Tetragonal CsRbSnBr2Cl4 from first principles

This crystal was derived from CsRbSnI6 (F-43m; itself made from Cs2SnI6 by substitution) by replacing I by Br, then replacing 66.7% of the Br by Cl in an ordered pattern.

Method
Structure relaxed by PBE in the program GPAW. Also run on that structure: the hybrid HSE06 (VASP) and TPSS (VASP). Relaxed separately: the machine-learned potential SevenNet-0.

Computing times, on virtual CPUs of a shared server
Method | k-points | One run
PBE (GPAW) | 4×4×4 | 2.4 min on 2 CPUs
TPSS (VASP) | 4×4×4 | not given
HSE06 (VASP) | 2×2×2 | not given
SevenNet-0 | n/a | under 1 s on 1 CPU
One run is the wall time to compute the 9-atom cell from scratch, at fixed geometry with those k-points, plus any analysis of its bands, orbitals and charges, which differs between methods.

The formation energy's elemental references include the Br2 molecule.

Structure
The crystal is tetragonal (I-4m2). Its primitive cell in extended XYZ format, in Å:
9
Lattice="0 5.412 5.319 5.412 0 5.319 5.412 5.412 0" pbc="T T T"
Rb 8.118 8.118 7.978
Sn 0 0 0
Cl 8.342 5.412 5.319
Cl 2.482 5.412 5.319
Cl 5.412 2.482 5.319
Cl 5.412 8.342 5.319
Br 5.412 5.412 8.005
Br 5.412 5.412 2.633
Cs 2.706 2.706 2.659

Sn has 2 Br at 2.63 and 4 Cl at 2.48 Å.

Stability
At 0 K, local-orbital LDA in the program CP2K finds no imaginary vibration at the zone centre, though SevenNet-0 finds a vibration that is very soft or unstable. Its PBE energy of mixing from CsRbSnBr6 and CsRbSnCl6 in the F-43m structure is +3 meV/atom.

Properties
Band gap (eV): PBE gives 2.04, HSE06 gives 3.24, TPSS gives 2.26
Formation energy (eV/atom): PBE gives −1.485, SevenNet-0 gives −1.518
Volume per atom (Å³): PBE gives 34.62, SevenNet-0 gives 35.02
Harmonic-mean electron mass (m_e): PBE gives 0.543

In PBE the gap is direct; the valence edge is mainly Br p and Cl p; the conduction edge is mainly Sn s and Cl p. Local-orbital LDA in the program CP2K disagrees on the volume per atom, giving 28.66 Å³.